Relaxed structures: SrCa2Ga2

Films of SrCa2Ga2 with (100) faces were cut to different thicknesses. Each has the bulk's composition, and bare surfaces. Indices refer to the conventional cell of the ordered crystal (I4/mmm). The in-plane lattice was held at the bulk's, and all atoms relaxed.

SrCa2Ga2 (I4/mmm), relaxed in PBEsol:
{"group": "I4/mmm", "cell": {"a": 4.824, "c": 12.899}, "sites": [["Ca", "4d", 0, 0.5, 0.25], ["Ga", "4e", 0, 0, 0.4052], ["Sr", "2a", 0, 0, 0]]}

The (100) surface of SrCa2Ga2 (I4/mmm), 7.3 Å film, relaxed in r2SCAN:
15
Lattice="12.9977 0 0 0 4.8889 0 0 0 17.8346" pbc="T T F"
Ca 2.831 0 6.08
Ca 10.167 0 6.08
Ga 1.167 2.444 6.653
Ga 11.831 2.444 6.653
Sr 6.499 2.444 6.996
Sr 0 0 8.917
Ga 5.151 0 8.917
Ga 7.847 0 8.917
Ca 3.188 2.444 8.917
Ca 9.81 2.444 8.917
Sr 6.499 2.444 10.839
Ga 1.167 2.444 11.182
Ga 11.831 2.444 11.182
Ca 2.831 0 11.755
Ca 10.167 0 11.755

The (100) surface of SrCa2Ga2 (I4/mmm), 7.3 Å film, relaxed in PBEsol:
15
Lattice="12.8994 0 0 0 4.8238 0 0 0 17.8346" pbc="T T F"
Ca 2.928 0 6.204
Ca 9.971 0 6.204
Ga 1.183 2.412 6.727
Ga 11.716 2.412 6.727
Sr 6.45 2.412 7.01
Sr 0 0 8.917
Ga 5.116 0 8.917
Ga 7.783 0 8.917
Ca 3.207 2.412 8.917
Ca 9.693 2.412 8.917
Sr 6.45 2.412 10.824
Ga 1.183 2.412 11.108
Ga 11.716 2.412 11.108
Ca 2.928 0 11.631
Ca 9.971 0 11.631

The (100) surface of SrCa2Ga2 (I4/mmm), 9.7 Å film, relaxed in r2SCAN:
20
Lattice="12.9977 0 0 0 4.8889 0 0 0 20.252" pbc="T T F"
Ca 2.827 0 6.221
Ca 10.171 0 6.221
Ga 1.166 2.444 6.817
Ga 11.832 2.444 6.817
Sr 6.499 2.444 6.918
Ga 5.199 0 8.723
Ga 7.799 0 8.723
Ca 3.254 2.444 8.879
Ca 9.744 2.444 8.879
Sr 0 0 9.132
Sr 6.499 2.444 11.12
Ca 3.245 0 11.373
Ca 9.753 0 11.373
Ga 1.3 2.444 11.529
Ga 11.698 2.444 11.529
Sr 0 0 13.334
Ga 5.333 0 13.435
Ga 7.665 0 13.435
Ca 3.672 2.444 14.031
Ca 9.325 2.444 14.031

The (100) surface of SrCa2Ga2 (I4/mmm), 9.7 Å film, relaxed in PBEsol:
20
Lattice="12.8994 0 0 0 4.8238 0 0 0 20.252" pbc="T T F"
Ca 2.867 0 6.278
Ca 10.032 0 6.278
Ga 1.173 2.412 6.843
Ga 11.726 2.412 6.843
Sr 6.45 2.412 6.959
Ga 5.162 0 8.76
Ga 7.738 0 8.76
Ca 3.234 2.412 8.9
Ca 9.666 2.412 8.9
Sr 0 0 9.105
Sr 6.45 2.412 11.147
Ca 3.216 0 11.352
Ca 9.683 0 11.352
Ga 1.288 2.412 11.492
Ga 11.611 2.412 11.492
Sr 0 0 13.293
Ga 5.277 0 13.409
Ga 7.623 0 13.409
Ca 3.583 2.412 13.974
Ca 9.317 2.412 13.974

The (100) surface of SrCa2Ga2 (I4/mmm), 12.1 Å film, relaxed in r2SCAN:
25
Lattice="12.9977 0 0 0 4.8889 0 0 0 22.6693" pbc="T T F"
Ca 2.783 0 6.057
Ca 10.215 0 6.057
Ga 1.168 2.444 6.671
Ga 11.829 2.444 6.671
Sr 6.499 2.444 7.02
Ca 3.217 2.444 8.815
Ca 9.781 2.444 8.815
Ga 5.222 0 8.86
Ga 7.775 0 8.86
Sr 0 0 9.039
Ca 3.272 0 11.335
Ca 9.726 0 11.335
Ga 1.231 2.444 11.335
Sr 6.499 2.444 11.335
Ga 11.767 2.444 11.335
Sr 0 0 13.631
Ga 5.222 0 13.809
Ga 7.775 0 13.809
Ca 3.217 2.444 13.854
Ca 9.781 2.444 13.854
Sr 6.499 2.444 15.649
Ga 1.168 2.444 15.999
Ga 11.829 2.444 15.999
Ca 2.783 0 16.612
Ca 10.215 0 16.612

The (100) surface of SrCa2Ga2 (I4/mmm), 12.1 Å film, relaxed in PBEsol:
25
Lattice="12.8994 0 0 0 4.8238 0 0 0 22.6693" pbc="T T F"
Ca 2.878 0 6.234
Ca 10.021 0 6.234
Ga 1.181 2.412 6.796
Ga 11.718 2.412 6.796
Sr 6.45 2.412 7.038
Ga 5.178 0 8.869
Ga 7.721 0 8.869
Ca 3.228 2.412 8.888
Ca 9.672 2.412 8.888
Sr 0 0 9.055
Ca 3.248 0 11.335
Ca 9.651 0 11.335
Ga 1.233 2.412 11.335
Sr 6.45 2.412 11.335
Ga 11.666 2.412 11.335
Sr 0 0 13.615
Ga 5.178 0 13.8
Ga 7.721 0 13.8
Ca 3.228 2.412 13.781
Ca 9.672 2.412 13.781
Sr 6.45 2.412 15.631
Ga 1.181 2.412 15.874
Ga 11.718 2.412 15.874
Ca 2.878 0 16.435
Ca 10.021 0 16.435

The (100) surface of SrCa2Ga2 (I4/mmm), 14.5 Å film, relaxed in r2SCAN:
30
Lattice="12.9977 0 0 0 4.8889 0 0 0 25.0866" pbc="T T F"
Ca 2.814 0 6.141
Ca 10.184 0 6.141
Ga 1.168 2.444 6.73
Ga 11.829 2.444 6.73
Sr 6.499 2.444 6.983
Ga 5.213 0 8.799
Ga 7.785 0 8.799
Ca 3.236 2.444 8.837
Ca 9.762 2.444 8.837
Sr 0 0 9.066
Ca 3.262 0 11.319
Ca 9.736 0 11.319
Sr 6.499 2.444 11.3
Ga 1.225 2.444 11.395
Ga 11.773 2.444 11.395
Ga 5.274 0 13.691
Ga 7.724 0 13.691
Sr 0 0 13.786
Ca 3.237 2.444 13.767
Ca 9.761 2.444 13.767
Sr 6.499 2.444 16.021
Ca 3.263 0 16.249
Ca 9.734 0 16.249
Ga 1.286 2.444 16.287
Ga 11.712 2.444 16.287
Sr 0 0 18.104
Ga 5.33 0 18.357
Ga 7.667 0 18.357
Ca 3.685 2.444 18.946
Ca 9.312 2.444 18.946

The (100) surface of SrCa2Ga2 (I4/mmm), 14.5 Å film, relaxed in PBEsol:
30
Lattice="12.8994 0 0 0 4.8238 0 0 0 25.0866" pbc="T T F"
Ca 2.871 0 6.241
Ca 10.029 0 6.241
Ga 1.176 2.412 6.782
Ga 11.724 2.412 6.782
Sr 6.45 2.412 7.039
Ga 5.17 0 8.848
Ga 7.73 0 8.848
Ca 3.211 2.412 8.891
Ca 9.688 2.412 8.891
Sr 0 0 9.058
Ca 3.229 0 11.336
Ca 9.671 0 11.336
Sr 6.45 2.412 11.317
Ga 1.223 2.412 11.398
Ga 11.677 2.412 11.398
Ga 5.227 0 13.689
Ga 7.673 0 13.689
Sr 0 0 13.77
Ca 3.221 2.412 13.751
Ca 9.679 2.412 13.751
Sr 6.45 2.412 16.028
Ca 3.239 0 16.195
Ca 9.661 0 16.195
Ga 1.28 2.412 16.239
Ga 11.619 2.412 16.239
Sr 0 0 18.047
Ga 5.274 0 18.305
Ga 7.626 0 18.305
Ca 3.579 2.412 18.846
Ca 9.321 2.412 18.846
